Relaxed structures: TiSi

In TiSi, one Ti atom in 16 was replaced by Sc, Mo or Hf. All runs used one cell of 32 atoms, in which the atoms and the lattice relaxed.

Sc substituting for Ti in TiSi (Cmmm), 1 in 16, relaxed in PBEsol (VASP):
{"group": "Fmmm", "cell": {"a": 8.248, "b": 14.575, "c": 15.194}, "sites": [["Sc", "4b", 0, 0, 0.5], ["Si", "16j", 0.25, 0.25, 0.1256], ["Si", "16m", 0, 0.1246, 0.1261], ["Si", "16m", 0, 0.1285, 0.374], ["Si", "16n", 0.2408, 0, 0.1257], ["Ti", "4a", 0, 0, 0], ["Ti", "8c", 0, 0.25, 0.25], ["Ti", "8h", 0, 0.25, 0.5], ["Ti", "8i", 0, 0, 0.2534], ["Ti", "16k", 0.25, 0.1254, 0.25], ["Ti", "16o", 0.2455, 0.1275, 0]]}

Mo substituting for Ti in TiSi (Cmmm), 1 in 16, relaxed in PBEsol (VASP):
{"group": "Fmmm", "cell": {"a": 8.349, "b": 14.285, "c": 15.15}, "sites": [["Mo", "4b", 0, 0, 0.5], ["Si", "16j", 0.25, 0.25, 0.1246], ["Si", "16m", 0, 0.124, 0.3746], ["Si", "16m", 0, 0.1252, 0.1249], ["Si", "16n", 0.2488, 0, 0.1252], ["Ti", "4a", 0, 0, 0], ["Ti", "8c", 0, 0.25, 0.25], ["Ti", "8h", 0, 0.2488, 0.5], ["Ti", "8i", 0, 0, 0.2493], ["Ti", "16k", 0.25, 0.1248, 0.25], ["Ti", "16o", 0.2496, 0.1239, 0.5]]}

Hf substituting for Ti in TiSi (Cmmm), 1 in 16, relaxed in PBEsol (VASP):
{"group": "Fmmm", "cell": {"a": 8.325, "b": 14.502, "c": 15.17}, "sites": [["Hf", "4b", 0, 0, 0.5], ["Si", "16j", 0.25, 0.25, 0.1256], ["Si", "16m", 0, 0.1243, 0.1262], ["Si", "16m", 0, 0.129, 0.374], ["Si", "16n", 0.2396, 0, 0.1258], ["Ti", "4a", 0, 0, 0], ["Ti", "8c", 0, 0.25, 0.25], ["Ti", "8h", 0, 0.2498, 0.5], ["Ti", "8i", 0, 0, 0.2547], ["Ti", "16k", 0.25, 0.1253, 0.25], ["Ti", "16o", 0.2452, 0.1268, 0]]}
